Relaxed structures: IrCoZn6

One point defect at a time was put into IrCoZn6: Zn vacancy (site 1 of 4); Zn vacancy (site 2 of 4). The perfect cell has 32 atoms. Its lattice was held, and the atoms relaxed.

A neutral Zn vacancy (site 1 of 4) in IrCoZn6 (Pmm2), 32-atom cell, relaxed in r2SCAN:
{"group": "Imm2", "cell": {"a": 8.432, "b": 10.455, "c": 9.503}, "sites": [["Co", "4d", 0, 0.2407, 0.0006], ["Co", "4d", 0, 0.2476, 0.4992], ["Ir", "4c", 0.2481, 0, 0.3356], ["Ir", "4c", 0.2493, 0.5, 0.3294], ["Zn", "2a", 0, 0, 0.497], ["Zn", "2a", 0, 0, 0.9913], ["Zn", "2b", 0, 0.5, 0.4916], ["Zn", "4d", 0, 0.1289, 0.2459], ["Zn", "4d", 0, 0.1317, 0.7417], ["Zn", "4d", 0, 0.3705, 0.2429], ["Zn", "4d", 0, 0.3745, 0.7608], ["Zn", "8e", 0.2391, 0.3767, 0.0811], ["Zn", "8e", 0.2453, 0.3739, 0.5864], ["Zn", "8e", 0.2492, 0.2499, 0.8505]]}

A neutral Zn vacancy (site 2 of 4) in IrCoZn6 (Pmm2), 32-atom cell, relaxed in r2SCAN:
{"group": "Imm2", "cell": {"a": 8.432, "b": 10.455, "c": 9.503}, "sites": [["Co", "4c", 0.2487, 0.5, 0.7477], ["Co", "4c", 0.2487, 0, 0.7543], ["Ir", "4d", 0, 0.2507, 0.5827], ["Ir", "4d", 0, 0.2554, 0.0826], ["Zn", "2a", 0, 0, 0.6035], ["Zn", "2b", 0, 0.5, 0.1028], ["Zn", "2b", 0, 0.5, 0.5967], ["Zn", "4d", 0, 0.1195, 0.3194], ["Zn", "4d", 0, 0.1231, 0.8414], ["Zn", "4d", 0, 0.3747, 0.3386], ["Zn", "4d", 0, 0.3766, 0.8343], ["Zn", "8e", 0.2416, 0.1187, 0.0014], ["Zn", "8e", 0.2458, 0.1201, 0.4941], ["Zn", "8e", 0.2497, 0.2505, 0.2429]]}
